Relaxed structures: Mg2PbSnSe4

In Mg2PbSnSe4, every Se atom was replaced by S or Te. Each began in the structure of Mg2PbSnSe4, and the atoms and the lattice relaxed within its symmetry.

Mg2PbSnSe4 (Pmm2), relaxed in HSE06 (our DFT code):
{"group": "Pmm2", "cell": {"a": 4.035, "b": 5.902, "c": 8.299}, "sites": [["Mg", "1a", 0, 0, 0.9977], ["Mg", "1d", 0.5, 0.5, 0.7559], ["Pb", "1d", 0.5, 0.5, 0.2439], ["Se", "1b", 0, 0.5, 0.5331], ["Se", "1b", 0, 0.5, 0.9755], ["Se", "1c", 0.5, 0, 0.2152], ["Se", "1c", 0.5, 0, 0.7648], ["Sn", "1a", 0, 0, 0.5138]]}

Mg2PbSnSe4 (Pmm2), relaxed in LDA (VASP):
{"group": "Pmm2", "cell": {"a": 3.988, "b": 5.803, "c": 8.133}, "sites": [["Mg", "1a", 0, 0, 0.9948], ["Mg", "1d", 0.5, 0.5, 0.7566], ["Pb", "1d", 0.5, 0.5, 0.2469], ["Se", "1b", 0, 0.5, 0.5316], ["Se", "1b", 0, 0.5, 0.9769], ["Se", "1c", 0.5, 0, 0.2196], ["Se", "1c", 0.5, 0, 0.7657], ["Sn", "1a", 0, 0, 0.508]]}

Mg2PbSnSe4 (Pmm2), relaxed in r2SCAN+rVV10 (our DFT code):
{"group": "Pmm2", "cell": {"a": 4.019, "b": 5.877, "c": 8.278}, "sites": [["Mg", "1a", 0, 0, 0.996], ["Mg", "1d", 0.5, 0.5, 0.757], ["Pb", "1d", 0.5, 0.5, 0.2462], ["Se", "1b", 0, 0.5, 0.5334], ["Se", "1b", 0, 0.5, 0.9763], ["Se", "1c", 0.5, 0, 0.2154], ["Se", "1c", 0.5, 0, 0.7645], ["Sn", "1a", 0, 0, 0.5111]]}

Mg2PbSnS4 (Pmm2), relaxed in PBEsol (our DFT code):
{"group": "Pmm2", "cell": {"a": 3.831, "b": 5.622, "c": 7.941}, "sites": [["Mg", "1a", 0, 0, 0.9943], ["Mg", "1d", 0.5, 0.5, 0.7583], ["Pb", "1d", 0.5, 0.5, 0.2455], ["S", "1b", 0, 0.5, 0.538], ["S", "1b", 0, 0.5, 0.9754], ["S", "1c", 0.5, 0, 0.2109], ["S", "1c", 0.5, 0, 0.7653], ["Sn", "1a", 0, 0, 0.5123]]}

Mg2PbSnS4 (Pmm2), relaxed in r2SCAN (our DFT code):
{"group": "Pmm2", "cell": {"a": 3.84, "b": 5.662, "c": 8.087}, "sites": [["Mg", "1a", 0, 0, 0.9964], ["Mg", "1d", 0.5, 0.5, 0.7588], ["Pb", "1d", 0.5, 0.5, 0.2432], ["S", "1b", 0, 0.5, 0.5426], ["S", "1b", 0, 0.5, 0.9746], ["S", "1c", 0.5, 0, 0.202], ["S", "1c", 0.5, 0, 0.7633], ["Sn", "1a", 0, 0, 0.5192]]}

Mg2PbSnS4 (Pmm2), relaxed in LDA (VASP):
{"group": "Pmm2", "cell": {"a": 3.796, "b": 5.576, "c": 7.867}, "sites": [["Mg", "1a", 0, 0, 0.9936], ["Mg", "1d", 0.5, 0.5, 0.7586], ["Pb", "1d", 0.5, 0.5, 0.2461], ["S", "1b", 0, 0.5, 0.5385], ["S", "1b", 0, 0.5, 0.9753], ["S", "1c", 0.5, 0, 0.2108], ["S", "1c", 0.5, 0, 0.7659], ["Sn", "1a", 0, 0, 0.5112]]}

Mg2PbSnS4 (Pmm2), relaxed in r2SCAN+rVV10 (our DFT code):
{"group": "Pmm2", "cell": {"a": 3.826, "b": 5.639, "c": 8.038}, "sites": [["Mg", "1a", 0, 0, 0.9951], ["Mg", "1d", 0.5, 0.5, 0.7592], ["Pb", "1d", 0.5, 0.5, 0.2449], ["S", "1b", 0, 0.5, 0.5417], ["S", "1b", 0, 0.5, 0.9751], ["S", "1c", 0.5, 0, 0.204], ["S", "1c", 0.5, 0, 0.7636], ["Sn", "1a", 0, 0, 0.5163]]}

Mg2PbSnTe4 (Pmm2), relaxed in PBEsol (our DFT code):
{"group": "Pmm2", "cell": {"a": 4.337, "b": 6.215, "c": 8.687}, "sites": [["Mg", "1a", 0, 0, 0.9968], ["Mg", "1d", 0.5, 0.5, 0.754], ["Pb", "1d", 0.5, 0.5, 0.2485], ["Sn", "1a", 0, 0, 0.5047], ["Te", "1b", 0, 0.5, 0.5231], ["Te", "1b", 0, 0.5, 0.9813], ["Te", "1c", 0.5, 0, 0.2302], ["Te", "1c", 0.5, 0, 0.7615]]}

Mg2PbSnTe4 (Pmm2), relaxed in r2SCAN (our DFT code):
{"group": "Pmm2", "cell": {"a": 4.364, "b": 6.294, "c": 8.81}, "sites": [["Mg", "1a", 0, 0, 0.9984], ["Mg", "1d", 0.5, 0.5, 0.754], ["Pb", "1d", 0.5, 0.5, 0.2473], ["Sn", "1a", 0, 0, 0.5076], ["Te", "1b", 0, 0.5, 0.5242], ["Te", "1b", 0, 0.5, 0.9798], ["Te", "1c", 0.5, 0, 0.2271], ["Te", "1c", 0.5, 0, 0.7616]]}

Mg2PbSnTe4 (Pmm2), relaxed in LDA (VASP):
{"group": "Pmm2", "cell": {"a": 4.304, "b": 6.166, "c": 8.613}, "sites": [["Mg", "1a", 0, 0, 0.9967], ["Mg", "1d", 0.5, 0.5, 0.754], ["Pb", "1d", 0.5, 0.5, 0.2485], ["Sn", "1a", 0, 0, 0.5044], ["Te", "1b", 0, 0.5, 0.5233], ["Te", "1b", 0, 0.5, 0.9813], ["Te", "1c", 0.5, 0, 0.23], ["Te", "1c", 0.5, 0, 0.7618]]}

Mg2PbSnTe4 (Pmm2), relaxed in r2SCAN+rVV10 (our DFT code):
{"group": "Pmm2", "cell": {"a": 4.345, "b": 6.257, "c": 8.759}, "sites": [["Mg", "1a", 0, 0, 0.9973], ["Mg", "1d", 0.5, 0.5, 0.7544], ["Pb", "1d", 0.5, 0.5, 0.2482], ["Sn", "1a", 0, 0, 0.5059], ["Te", "1b", 0, 0.5, 0.524], ["Te", "1b", 0, 0.5, 0.9805], ["Te", "1c", 0.5, 0, 0.2281], ["Te", "1c", 0.5, 0, 0.7616]]}

Mg2PbSnS4 (Pmm2), held on the lattice of Mg2PbSnSe4, relaxed in HSE06 (our DFT code):
{"group": "Pmm2", "cell": {"a": 4.035, "b": 5.902, "c": 8.299}, "sites": [["Mg", "1a", 0, 0, 0.0084], ["Mg", "1d", 0.5, 0.5, 0.7485], ["Pb", "1d", 0.5, 0.5, 0.226], ["S", "1b", 0, 0.5, 0.5522], ["S", "1b", 0, 0.5, 0.978], ["S", "1c", 0.5, 0, 0.1913], ["S", "1c", 0.5, 0, 0.7594], ["Sn", "1a", 0, 0, 0.5362]]}

Mg2PbSnS4 (Pmm2), held on the lattice of Mg2PbSnSe4, relaxed in PBEsol (our DFT code):
{"group": "Pmm2", "cell": {"a": 4.023, "b": 5.851, "c": 8.207}, "sites": [["Mg", "1a", 0, 0, 0.0046], ["Mg", "1d", 0.5, 0.5, 0.7525], ["Pb", "1d", 0.5, 0.5, 0.2349], ["S", "1b", 0, 0.5, 0.5424], ["S", "1b", 0, 0.5, 0.976], ["S", "1c", 0.5, 0, 0.2009], ["S", "1c", 0.5, 0, 0.7612], ["Sn", "1a", 0, 0, 0.5275]]}

Mg2PbSnS4 (Pmm2), held on the lattice of Mg2PbSnSe4, relaxed in r2SCAN (our DFT code):
{"group": "Pmm2", "cell": {"a": 4.035, "b": 5.906, "c": 8.323}, "sites": [["Mg", "1a", 0, 0, 0.0074], ["Mg", "1d", 0.5, 0.5, 0.7503], ["Pb", "1d", 0.5, 0.5, 0.2287], ["S", "1b", 0, 0.5, 0.5515], ["S", "1b", 0, 0.5, 0.9774], ["S", "1c", 0.5, 0, 0.1906], ["S", "1c", 0.5, 0, 0.7591], ["Sn", "1a", 0, 0, 0.5351]]}

Mg2PbSnS4 (Pmm2), held on the lattice of Mg2PbSnSe4, relaxed in LDA (VASP):
{"group": "Pmm2", "cell": {"a": 3.988, "b": 5.803, "c": 8.134}, "sites": [["Mg", "1a", 0, 0, 0.0032], ["Mg", "1d", 0.5, 0.5, 0.7536], ["Pb", "1d", 0.5, 0.5, 0.2366], ["S", "1b", 0, 0.5, 0.5415], ["S", "1b", 0, 0.5, 0.9752], ["S", "1c", 0.5, 0, 0.2021], ["S", "1c", 0.5, 0, 0.7623], ["Sn", "1a", 0, 0, 0.5254]]}

Mg2PbSnS4 (Pmm2), held on the lattice of Mg2PbSnSe4, relaxed in r2SCAN+rVV10 (our DFT code):
{"group": "Pmm2", "cell": {"a": 4.019, "b": 5.877, "c": 8.278}, "sites": [["Mg", "1a", 0, 0, 0.0056], ["Mg", "1d", 0.5, 0.5, 0.7525], ["Pb", "1d", 0.5, 0.5, 0.233], ["S", "1b", 0, 0.5, 0.5478], ["S", "1b", 0, 0.5, 0.9764], ["S", "1c", 0.5, 0, 0.1937], ["S", "1c", 0.5, 0, 0.7595], ["Sn", "1a", 0, 0, 0.5314]]}
